Tetragonal Mg3CdCu8 from first principles

This crystal was built from MgCu2 (Fd-3m) by replacing 25% of the Mg by Cd in an ordered pattern.

How was it computed?
r2SCAN: meta-GGA DFT (VASP), gave the structure
MACE-MPA-0: machine-learned potential, relaxed for itself

Computing times, on virtual CPUs of a shared AMD EPYC server
Method | k-points | One run
r2SCAN (VASP) | 9×9×6 | not given
r2SCAN (GPAW) | 9×9×6 | 5.5 min on 8 CPUs
MACE-MPA-0 | n/a | under 1 s on 1 CPU
One run is the wall time to compute the 12-atom cell from scratch, at fixed geometry with those k-points, plus any analysis of its bands, orbitals and charges, which differs between methods.

The density of states is a broadened average over interpolated bands, and can be 20% or more from the value at the Fermi level itself.

Where are the atoms?
data_Mg3CdCu8
_symmetry_space_group_name_H-M 'P-4m2'
_symmetry_Int_Tables_number 115
_cell_length_a 4.936
_cell_length_b 4.936
_cell_length_c 6.946
_cell_angle_alpha 90
_cell_angle_beta 90
_cell_angle_gamma 90
loop_
_atom_site_label
_atom_site_fract_x
_atom_site_fract_y
_atom_site_fract_z
Cd1 0 0 0.5
Mg1 0.5 0.5 0
Mg2 0.5 0 0.2532
Cu1 0.2515 0.5 0.3733
Cu2 0 0.2513 0.123

What is known of its stability?
At 0 K, MACE-MPA-0 finds no imaginary vibration in a supercell of 48 atoms. Its r2SCAN energy of mixing from MgCu2 and CdCu2 in the Fd-3m structure is −10 meV/atom.

What does the calculation predict?
Property | r2SCAN | MACE-MPA-0
Formation energy (eV/atom) | −0.105 | −0.117
Volume per atom (Å³) | 14.10 | 14.63
Bulk modulus (GPa) | n/a | 88
Density of states within 0.4 eV of E_F (states/eV per atom) | 0.37 | n/a

It has no band gap in r2SCAN, and the states at the Fermi level are mainly Cu d and Cu p.